Relaxed structures: ZrPt2S6

Sheets with different numbers of layers were taken from layered ZrPt2S6, stacked as in the bulk. Each sheet stands free in vacuum, and its atoms and in-plane lattice relaxed.

ZrPt2S6 (C2/m), relaxed in rVV10 (our DFT code):
{"group": "C2/m", "cell": {"a": 13.075, "b": 3.645, "c": 7.99, "beta": 103.44}, "sites": [["Pt", "4i", 0.1678, 0.5, 0.3281], ["S", "4i", 0.0264, 0.5, 0.7858], ["S", "4i", 0.1499, 0, 0.5215], ["S", "4i", 0.2003, 0, 0.1404], ["Zr", "2a", 0, 0, 0]]}

A sheet of ZrPt2S6 (C2/m), 1 layer, unstable to distortion according to a learned potential, relaxed in HSE06+D3 (VASP):
9
Lattice="9.0655 0.0048 0 -0.7015 3.492 0 0 0 15.9896" pbc="T T F"
S 7.701 1.547 6.507
S 2.108 0.424 6.593
S 4.515 2.723 6.772
Zr 0 0 7.995
Pt 5.819 1.169 8.007
Pt 2.544 2.328 7.983
S 3.849 0.773 9.218
S 6.255 3.073 9.397
S 0.663 1.95 9.482

A sheet of ZrPt2S6 (C2/m), 1 layer, unstable to distortion according to a learned potential, relaxed in rVV10 (our DFT code):
9
Lattice="9.2228 0.0016 0 -0.715 3.5589 0 0 0 15.9896" pbc="T T F"
S 7.854 1.578 6.484
S 2.123 0.426 6.554
S 4.595 2.774 6.735
Zr 0 0 7.995
Pt 5.93 1.191 8.009
Pt 2.578 2.369 7.98
S 3.913 0.786 9.255
S 6.385 3.134 9.435
S 0.653 1.983 9.505

A sheet of ZrPt2S6 (C2/m), 1 layer, unstable to distortion according to a learned potential, relaxed in r2SCAN+D3(BJ) (our DFT code):
9
Lattice="9.0893 0.0014 0 -0.7047 3.5077 0 0 0 15.9896" pbc="T T F"
S 7.725 1.552 6.5
S 2.108 0.424 6.577
S 4.528 2.734 6.759
Zr 0 0 7.995
Pt 5.838 1.173 8.008
Pt 2.547 2.336 7.981
S 3.857 0.775 9.23
S 6.276 3.086 9.412
S 0.659 1.957 9.489

A sheet of ZrPt2S6 (C2/m), 2 layers, relaxed in HSE06+D3 (VASP):
18
Lattice="9.0733 0.0069 0 -0.7013 3.491 0 0 0 21.5894" pbc="T T F"
S 2.069 0.416 6.419
S 7.674 1.542 6.498
S 4.446 2.709 6.654
Zr 0.089 0.018 7.919
Pt 5.751 1.155 7.896
Pt 2.466 2.311 7.856
S 3.765 0.756 9.087
S 6.242 3.07 9.228
S 0.642 1.945 9.45
S 4.136 2.647 12.14
S 7.609 1.529 12.361
S 1.715 0.344 12.502
Zr 5.39 1.083 13.67
Pt 2.312 2.28 13.734
Pt 8.1 3.443 13.693
S 0.333 1.883 14.936
S 6.178 3.057 15.091
S 3.411 0.685 15.171

A sheet of ZrPt2S6 (C2/m), 2 layers, relaxed in rVV10 (our DFT code):
18
Lattice="9.2562 0.0075 0 -0.7153 3.5604 0 0 0 21.5894" pbc="T T F"
S 2.057 0.413 6.458
S 7.809 1.569 6.627
S 4.5 2.756 6.733
Zr 0.11 0.022 8.024
Pt 5.833 1.172 8.024
Pt 2.457 2.346 7.953
S 3.785 0.76 9.228
S 6.379 3.134 9.364
S 0.601 1.973 9.602
S 4.274 2.711 11.987
S 7.752 1.557 12.226
S 1.805 0.363 12.361
Zr 5.481 1.101 13.565
Pt 2.418 2.338 13.636
Pt 8.298 3.519 13.566
S 0.375 1.927 14.857
S 6.322 3.122 14.962
S 3.534 0.71 15.131

A sheet of ZrPt2S6 (C2/m), 2 layers, relaxed in r2SCAN+D3(BJ) (our DFT code):
18
Lattice="9.1056 0.0051 0 -0.7045 3.5069 0 0 0 21.5894" pbc="T T F"
S 2.052 0.412 6.468
S 7.685 1.544 6.589
S 4.445 2.717 6.722
Pt 2.445 2.315 7.927
Zr 0.094 0.019 7.997
Pt 5.751 1.155 7.984
S 3.749 0.753 9.175
S 6.261 3.082 9.319
S 0.623 1.949 9.542
S 4.171 2.662 12.047
S 7.639 1.535 12.27
S 1.75 0.352 12.415
Zr 5.405 1.086 13.593
Pt 8.149 3.461 13.605
Pt 2.349 2.296 13.663
S 0.349 1.894 14.867
S 6.215 3.073 15
S 3.447 0.692 15.122
